Relaxed structures: Pt2NiCuAl6

In Pt2NiCuAl6, one Al atom in 24 (next to 3 Cu and 3 Pt) was replaced by Zn or Ge. All runs used one cell of 40 atoms, in which the atoms and the lattice relaxed.

Pt2NiCuAl6 (P3m1), relaxed in PBEsol (our DFT code):
{"group": "P3m1", "cell": {"a": 4.15, "c": 10.071}, "sites": [["Al", "1a", 0, 0, 0.4896], ["Al", "1a", 0, 0, 0.9956], ["Al", "1b", "1/3", "2/3", 0.1861], ["Al", "1b", "1/3", "2/3", 0.6736], ["Al", "1c", "2/3", "1/3", 0.3245], ["Al", "1c", "2/3", "1/3", 0.8232], ["Cu", "1c", "2/3", "1/3", 0.0813], ["Ni", "1b", "1/3", "2/3", 0.4217], ["Pt", "1b", "1/3", "2/3", 0.9289], ["Pt", "1c", "2/3", "1/3", 0.5756]]}

Pt2NiCuAl6 (P3m1), relaxed in BEEF-vdW (VASP):
{"group": "P3m1", "cell": {"a": 4.195, "c": 10.205}, "sites": [["Al", "1a", 0, 0, 0.1768], ["Al", "1a", 0, 0, 0.6748], ["Al", "1b", "1/3", "2/3", 0.0051], ["Al", "1b", "1/3", "2/3", 0.5112], ["Al", "1c", "2/3", "1/3", 0.3263], ["Al", "1c", "2/3", "1/3", 0.8139], ["Cu", "1a", 0, 0, 0.9171], ["Ni", "1c", "2/3", "1/3", 0.5792], ["Pt", "1a", 0, 0, 0.4229], ["Pt", "1c", "2/3", "1/3", 0.0727]]}

Pt2NiCuAl6 (P3m1), relaxed in r2SCAN+SOC (our DFT code):
{"group": "P3m1", "cell": {"a": 4.156, "c": 10.069}, "sites": [["Al", "1a", 0, 0, 0.4908], ["Al", "1a", 0, 0, 0.9933], ["Al", "1b", "1/3", "2/3", 0.1858], ["Al", "1b", "1/3", "2/3", 0.6736], ["Al", "1c", "2/3", "1/3", 0.3251], ["Al", "1c", "2/3", "1/3", 0.8234], ["Cu", "1c", "2/3", "1/3", 0.0818], ["Ni", "1b", "1/3", "2/3", 0.4212], ["Pt", "1b", "1/3", "2/3", 0.9288], ["Pt", "1c", "2/3", "1/3", 0.5761]]}

Pt2NiCuAl6 (P3m1), relaxed in HSE06 (our DFT code):
{"group": "P3m1", "cell": {"a": 4.165, "c": 10.084}, "sites": [["Al", "1a", 0, 0, 0.1776], ["Al", "1a", 0, 0, 0.6739], ["Al", "1b", "1/3", "2/3", 0.0118], ["Al", "1b", "1/3", "2/3", 0.5067], ["Al", "1c", "2/3", "1/3", 0.326], ["Al", "1c", "2/3", "1/3", 0.8129], ["Cu", "1a", 0, 0, 0.9192], ["Ni", "1c", "2/3", "1/3", 0.5776], ["Pt", "1a", 0, 0, 0.4246], ["Pt", "1c", "2/3", "1/3", 0.0696]]}

Zn substituting for Al (next to 3 Cu and 3 Pt) in Pt2NiCuAl6 (P3m1), 1 in 24, relaxed in r2SCAN (our DFT code):
{"group": "P3m1", "cell": {"a": 8.305, "c": 10.085}, "sites": [["Al", "1a", 0, 0, 0.5111], ["Al", "1b", "1/3", "2/3", 0.1766], ["Al", "1b", "1/3", "2/3", 0.6749], ["Al", "1c", "2/3", "1/3", 0.3258], ["Al", "1c", "2/3", "1/3", 0.8148], ["Al", "3d", 0.1667, 0.3334, 0.8154], ["Al", "3d", 0.1669, 0.3338, 0.3267], ["Al", "3d", 0.3296, 0.1648, 0.176], ["Al", "3d", 0.3335, 0.1668, 0.6752], ["Al", "3d", 0.5, 0.0001, 0.5107], ["Al", "3d", 0.5001, 0.0003, 0.0053], ["Cu", "1b", "1/3", "2/3", 0.9168], ["Cu", "3d", 0.3341, 0.1671, 0.9187], ["Ni", "1c", "2/3", "1/3", 0.5792], ["Ni", "3d", 0.1666, 0.3332, 0.5797], ["Pt", "1b", "1/3", "2/3", 0.4243], ["Pt", "1c", "2/3", "1/3", 0.0721], ["Pt", "3d", 0.1685, 0.337, 0.073], ["Pt", "3d", 0.3333, 0.1666, 0.4238], ["Zn", "1a", 0, 0, 0.9909]]}

Zn substituting for Al (next to 3 Cu and 3 Pt) in Pt2NiCuAl6 (P3m1), 1 in 24, relaxed in PBEsol (our DFT code):
{"group": "P3m1", "cell": {"a": 8.29, "c": 10.075}, "sites": [["Al", "1a", 0, 0, 0.5115], ["Al", "1b", "1/3", "2/3", 0.1768], ["Al", "1b", "1/3", "2/3", 0.6757], ["Al", "1c", "2/3", "1/3", 0.3254], ["Al", "1c", "2/3", "1/3", 0.8146], ["Al", "3d", 0.1664, 0.3329, 0.8152], ["Al", "3d", 0.1669, 0.3339, 0.3265], ["Al", "3d", 0.3292, 0.1646, 0.1762], ["Al", "3d", 0.3337, 0.1668, 0.6758], ["Al", "3d", 0.5, 0.0001, 0.5112], ["Al", "3d", 0.5001, 0.0002, 0.0042], ["Cu", "1b", "1/3", "2/3", 0.9176], ["Cu", "3d", 0.334, 0.167, 0.9193], ["Ni", "1c", "2/3", "1/3", 0.5786], ["Ni", "3d", 0.1666, 0.3332, 0.5791], ["Pt", "1b", "1/3", "2/3", 0.4251], ["Pt", "1c", "2/3", "1/3", 0.0716], ["Pt", "3d", 0.1683, 0.3366, 0.0725], ["Pt", "3d", 0.3333, 0.1666, 0.4246], ["Zn", "1a", 0, 0, 0.9898]]}

Zn substituting for Al (next to 3 Cu and 3 Pt) in Pt2NiCuAl6 (P3m1), 1 in 24, relaxed in BEEF-vdW (VASP):
{"group": "P3m1", "cell": {"a": 8.384, "c": 10.21}, "sites": [["Al", "1a", 0, 0, 0.5126], ["Al", "1b", "1/3", "2/3", 0.1772], ["Al", "1b", "1/3", "2/3", 0.6748], ["Al", "1c", "2/3", "1/3", 0.3255], ["Al", "1c", "2/3", "1/3", 0.8144], ["Al", "3d", 0.1668, 0.3337, 0.3265], ["Al", "3d", 0.1671, 0.3342, 0.8152], ["Al", "3d", 0.3299, 0.165, 0.1763], ["Al", "3d", 0.3335, 0.1667, 0.6752], ["Al", "3d", 0.5, 0, 0.5121], ["Al", "3d", 0.5001, 0.0003, 0.0049], ["Cu", "1b", "1/3", "2/3", 0.9159], ["Cu", "3d", 0.3355, 0.1678, 0.9176], ["Ni", "1c", "2/3", "1/3", 0.5794], ["Ni", "3d", 0.1666, 0.3332, 0.5801], ["Pt", "1b", "1/3", "2/3", 0.4236], ["Pt", "1c", "2/3", "1/3", 0.0733], ["Pt", "3d", 0.1688, 0.3376, 0.0744], ["Pt", "3d", 0.3333, 0.1666, 0.4231], ["Zn", "1a", 0, 0, 0.9876]]}

Zn substituting for Al (next to 3 Cu and 3 Pt) in Pt2NiCuAl6 (P3m1), 1 in 24, relaxed in r2SCAN+SOC (our DFT code):
{"group": "P3m1", "cell": {"a": 8.304, "c": 10.073}, "sites": [["Al", "1a", 0, 0, 0.5098], ["Al", "1b", "1/3", "2/3", 0.1768], ["Al", "1b", "1/3", "2/3", 0.675], ["Al", "1c", "2/3", "1/3", 0.3256], ["Al", "1c", "2/3", "1/3", 0.8147], ["Al", "3d", 0.1667, 0.3334, 0.8154], ["Al", "3d", 0.1669, 0.3338, 0.3265], ["Al", "3d", 0.3294, 0.1647, 0.1761], ["Al", "3d", 0.3335, 0.1668, 0.6752], ["Al", "3d", 0.5, 0.0001, 0.5096], ["Al", "3d", 0.5001, 0.0003, 0.0067], ["Cu", "1b", "1/3", "2/3", 0.9171], ["Cu", "3d", 0.3341, 0.1671, 0.9189], ["Ni", "1c", "2/3", "1/3", 0.5789], ["Ni", "3d", 0.1666, 0.3332, 0.5794], ["Pt", "1b", "1/3", "2/3", 0.4246], ["Pt", "1c", "2/3", "1/3", 0.0717], ["Pt", "3d", 0.1685, 0.3371, 0.0726], ["Pt", "3d", 0.3332, 0.1666, 0.4241], ["Zn", "1a", 0, 0, 0.9922]]}

Zn substituting for Al (next to 3 Cu and 3 Pt) in Pt2NiCuAl6 (P3m1), 1 in 24, relaxed in HSE06 (our DFT code):
{"group": "P3m1", "cell": {"a": 8.324, "c": 10.089}, "sites": [["Al", "1a", 0, 0, 0.5078], ["Al", "1b", "1/3", "2/3", 0.178], ["Al", "1b", "1/3", "2/3", 0.6742], ["Al", "1c", "2/3", "1/3", 0.3247], ["Al", "1c", "2/3", "1/3", 0.8134], ["Al", "3d", 0.1668, 0.3336, 0.8144], ["Al", "3d", 0.167, 0.334, 0.3261], ["Al", "3d", 0.3288, 0.1644, 0.1769], ["Al", "3d", 0.3333, 0.1667, 0.6743], ["Al", "3d", 0.5, 0.0001, 0.5076], ["Al", "3d", 0.5002, 0.0004, 0.0115], ["Cu", "1b", "1/3", "2/3", 0.9178], ["Cu", "3d", 0.3348, 0.1674, 0.9196], ["Ni", "1c", "2/3", "1/3", 0.5777], ["Ni", "3d", 0.1666, 0.3331, 0.5785], ["Pt", "1b", "1/3", "2/3", 0.4255], ["Pt", "1c", "2/3", "1/3", 0.07], ["Pt", "3d", 0.1691, 0.3382, 0.0713], ["Pt", "3d", 0.3333, 0.1666, 0.4247], ["Zn", "1a", 0, 0, 0.9961]]}

Ge substituting for Al (next to 3 Cu and 3 Pt) in Pt2NiCuAl6 (P3m1), 1 in 24, relaxed in r2SCAN (our DFT code):
{"group": "P3m1", "cell": {"a": 8.314, "c": 10.097}, "sites": [["Al", "1a", 0, 0, 0.5104], ["Al", "1b", "1/3", "2/3", 0.1753], ["Al", "1b", "1/3", "2/3", 0.6735], ["Al", "1c", "2/3", "1/3", 0.3287], ["Al", "1c", "2/3", "1/3", 0.8145], ["Al", "3d", 0, 0.5, 0.51], ["Al", "3d", 0.0001, 0.5001, 0.0055], ["Al", "3d", 0.1665, 0.333, 0.3277], ["Al", "3d", 0.1679, 0.3359, 0.8134], ["Al", "3d", 0.3332, 0.1666, 0.6748], ["Al", "3d", 0.3348, 0.1674, 0.178], ["Cu", "1b", "1/3", "2/3", 0.9163], ["Cu", "3d", 0.335, 0.1675, 0.9166], ["Ge", "1a", 0, 0, 0.9947], ["Ni", "1c", "2/3", "1/3", 0.5794], ["Ni", "3d", 0.1667, 0.3335, 0.5789], ["Pt", "1b", "1/3", "2/3", 0.4231], ["Pt", "1c", "2/3", "1/3", 0.0745], ["Pt", "3d", 0.1669, 0.3338, 0.0737], ["Pt", "3d", 0.3332, 0.1666, 0.4244]]}

Ge substituting for Al (next to 3 Cu and 3 Pt) in Pt2NiCuAl6 (P3m1), 1 in 24, relaxed in PBEsol (our DFT code):
{"group": "P3m1", "cell": {"a": 8.302, "c": 10.084}, "sites": [["Al", "1a", 0, 0, 0.5107], ["Al", "1b", "1/3", "2/3", 0.1757], ["Al", "1b", "1/3", "2/3", 0.6742], ["Al", "1c", "2/3", "1/3", 0.3282], ["Al", "1c", "2/3", "1/3", 0.8143], ["Al", "3d", 0, 0.5, 0.5104], ["Al", "3d", 0.0001, 0.5, 0.0046], ["Al", "3d", 0.1665, 0.333, 0.3274], ["Al", "3d", 0.168, 0.3361, 0.8132], ["Al", "3d", 0.3331, 0.1665, 0.6756], ["Al", "3d", 0.3345, 0.1673, 0.1782], ["Cu", "1b", "1/3", "2/3", 0.9172], ["Cu", "3d", 0.3351, 0.1676, 0.9174], ["Ge", "1a", 0, 0, 0.993], ["Ni", "1c", "2/3", "1/3", 0.5787], ["Ni", "3d", 0.1667, 0.3335, 0.5783], ["Pt", "1b", "1/3", "2/3", 0.4239], ["Pt", "1c", "2/3", "1/3", 0.0738], ["Pt", "3d", 0.1669, 0.3337, 0.0731], ["Pt", "3d", 0.3332, 0.1666, 0.4252]]}

Ge substituting for Al (next to 3 Cu and 3 Pt) in Pt2NiCuAl6 (P3m1), 1 in 24, relaxed in BEEF-vdW (VASP):
{"group": "P3m1", "cell": {"a": 8.394, "c": 10.219}, "sites": [["Al", "1a", 0, 0, 0.5114], ["Al", "1b", "1/3", "2/3", 0.1759], ["Al", "1b", "1/3", "2/3", 0.6735], ["Al", "1c", "2/3", "1/3", 0.3282], ["Al", "1c", "2/3", "1/3", 0.8139], ["Al", "3d", 0.0001, 0.5001, 0.0056], ["Al", "3d", 0.1664, 0.3328, 0.3274], ["Al", "3d", 0.1683, 0.3366, 0.8134], ["Al", "3d", 0.333, 0.1665, 0.675], ["Al", "3d", 0.3342, 0.1671, 0.1783], ["Al", "3d", 0.5, 0, 0.5112], ["Cu", "1b", "1/3", "2/3", 0.9154], ["Cu", "3d", 0.3371, 0.1686, 0.9157], ["Ge", "1a", 0, 0, 0.9892], ["Ni", "1c", "2/3", "1/3", 0.5793], ["Ni", "3d", 0.1667, 0.3334, 0.5792], ["Pt", "1b", "1/3", "2/3", 0.4226], ["Pt", "1c", "2/3", "1/3", 0.0758], ["Pt", "3d", 0.1674, 0.3348, 0.0753], ["Pt", "3d", 0.3332, 0.1666, 0.4239]]}

Ge substituting for Al (next to 3 Cu and 3 Pt) in Pt2NiCuAl6 (P3m1), 1 in 24, relaxed in r2SCAN+SOC (our DFT code):
{"group": "P3m1", "cell": {"a": 8.313, "c": 10.084}, "sites": [["Al", "1a", 0, 0, 0.5093], ["Al", "1b", "1/3", "2/3", 0.1754], ["Al", "1b", "1/3", "2/3", 0.6735], ["Al", "1c", "2/3", "1/3", 0.3284], ["Al", "1c", "2/3", "1/3", 0.8146], ["Al", "3d", 0, 0.5, 0.509], ["Al", "3d", 0.0001, 0.5001, 0.0068], ["Al", "3d", 0.1666, 0.3331, 0.3274], ["Al", "3d", 0.1679, 0.3358, 0.8134], ["Al", "3d", 0.3332, 0.1666, 0.6748], ["Al", "3d", 0.335, 0.1675, 0.1781], ["Cu", "1b", "1/3", "2/3", 0.9167], ["Cu", "3d", 0.335, 0.1675, 0.9167], ["Ge", "1a", 0, 0, 0.9974], ["Ni", "1c", "2/3", "1/3", 0.5792], ["Ni", "3d", 0.1667, 0.3335, 0.5787], ["Pt", "1b", "1/3", "2/3", 0.4233], ["Pt", "1c", "2/3", "1/3", 0.0739], ["Pt", "3d", 0.1668, 0.3337, 0.0732], ["Pt", "3d", 0.3332, 0.1666, 0.4246]]}

Ge substituting for Al (next to 3 Cu and 3 Pt) in Pt2NiCuAl6 (P3m1), 1 in 24, relaxed in HSE06 (our DFT code):
{"group": "P3m1", "cell": {"a": 8.332, "c": 10.096}, "sites": [["Al", "1a", 0, 0, 0.5068], ["Al", "1b", "1/3", "2/3", 0.1762], ["Al", "1b", "1/3", "2/3", 0.6727], ["Al", "1c", "2/3", "1/3", 0.3282], ["Al", "1c", "2/3", "1/3", 0.8131], ["Al", "3d", 0, 0.5, 0.5066], ["Al", "3d", 0.0001, 0.5001, 0.0116], ["Al", "3d", 0.1666, 0.3332, 0.3271], ["Al", "3d", 0.1676, 0.3352, 0.812], ["Al", "3d", 0.3329, 0.1665, 0.674], ["Al", "3d", 0.3355, 0.1677, 0.1791], ["Cu", "1b", "1/3", "2/3", 0.9175], ["Cu", "3d", 0.335, 0.1675, 0.9177], ["Ge", "1a", 0, 0, 0.0059], ["Ni", "1c", "2/3", "1/3", 0.5779], ["Ni", "3d", 0.1668, 0.3336, 0.5773], ["Pt", "1b", "1/3", "2/3", 0.4239], ["Pt", "1c", "2/3", "1/3", 0.0721], ["Pt", "3d", 0.1668, 0.3337, 0.0714], ["Pt", "3d", 0.3331, 0.1666, 0.4252]]}
